Crystal record: TaRh2Al (Fm-3m)

This crystal was built from TaCo2Al (Fm-3m) by replacing Co by Rh.

r2SCAN: meta-GGA DFT (our DFT code), gave the structure
HSE06: hybrid DFT (our DFT code), relaxed for itself
PBEsol: plane-wave DFT (our DFT code), relaxed for itself
MACE-MPA-0: machine-learned potential, relaxed for itself

Computing times, on virtual CPUs of a shared AMD EPYC server
Method | k-points | One run
r2SCAN (our DFT code) | 12×12×12 | 31 s on 1 CPU
r2SCAN (VASP) | 12×12×12 | not given
PBEsol (our DFT code) | 12×12×12 | 22 s on 1 CPU
r2SCAN+SOC (VASP) | 12×12×12 | not given
SCAN (VASP) | 12×12×12 | not given
HSE06 (our DFT code) | 10×10×10 | 43 s on 6 CPUs
RPA@PBEsol (VASP) | n/a | not given
MACE-MPA-0 | n/a | under 1 s on 1 CPU
PBEsol+DMFT (w2dynamics) | 16×16×16 | not given
One run is the wall time to compute the 4-atom cell from scratch, at fixed geometry with those k-points, plus any analysis of its bands, orbitals and charges, which differs between methods. The RPA's time for a cell covers about twenty starts of its program, on the primitive cell and several k-meshes, which count as one run. DMFT's k-points and times are for primitive cells, which can have fewer atoms, and one run covers its bands and all the iterations of its loop.

A machine-learned potential finds that this structure, once disturbed, distorts and gains at least 46 meV per atom. r2SCAN: This metal's phonons change too much with the k-mesh or smearing to give. The Fermi velocity is from interpolated bands, which at times puts it 10 to 20% too low. HSE06 tends to make a metal's bands too wide and its moments too large, so a GGA is often nearer to measurement. The density of states is a broadened average over interpolated bands, and can be 20% or more from the value at the Fermi level itself.

data_TaRh2Al
_symmetry_space_group_name_H-M 'Fm-3m'
_symmetry_Int_Tables_number 225
_cell_length_a 6.197
_cell_length_b 6.197
_cell_length_c 6.197
_cell_angle_alpha 90
_cell_angle_beta 90
_cell_angle_gamma 90
loop_
_atom_site_label
_atom_site_fract_x
_atom_site_fract_y
_atom_site_fract_z
Al1 0 0 0.5
Rh1 0.25 0.25 0.25
Ta1 0 0 0

Property | r2SCAN | HSE06 | PBEsol | MACE-MPA-0
Formation energy (eV/atom) | −0.740 | −0.878 | −0.676 | −0.712
Volume per atom (Å³) | 14.88 | 14.78 | 14.70 | 14.84
Density of states at E_F (states/eV per atom) | 1.00 | 0.77 | 1.06 | n/a
Mean Fermi velocity (10⁵ m/s) | 2.6 | 3.1 | 2.5 | n/a

It has no band gap in r2SCAN, and the states at the Fermi level are mainly Rh d and Ta d. It has none in HSE06 either. Dynamical mean-field theory (PBEsol+DMFT in w2dynamics; U = 4.5 eV and J = 0.67 eV on Rh d) describes the paramagnet at 600 K. Such results depend on U and J. The paramagnet is a Fermi liquid. It has a mass enhancement of 1.1 and no large unscreened d moment.

At 0 K, r2SCAN finds no imaginary vibration at the zone centre, though PBEsol finds it unstable against strain. The RPA's numerical error is about 5 meV per atom in a crystal with a clear gap and 15 in one without (40 in a magnetic metal), or at times three times that, so it doesn't resolve smaller differences. In RPA@PBEsol (VASP), at the r2SCAN geometry and so with some strain energy, this crystal's formation energy from the elements is −0.684 eV/atom.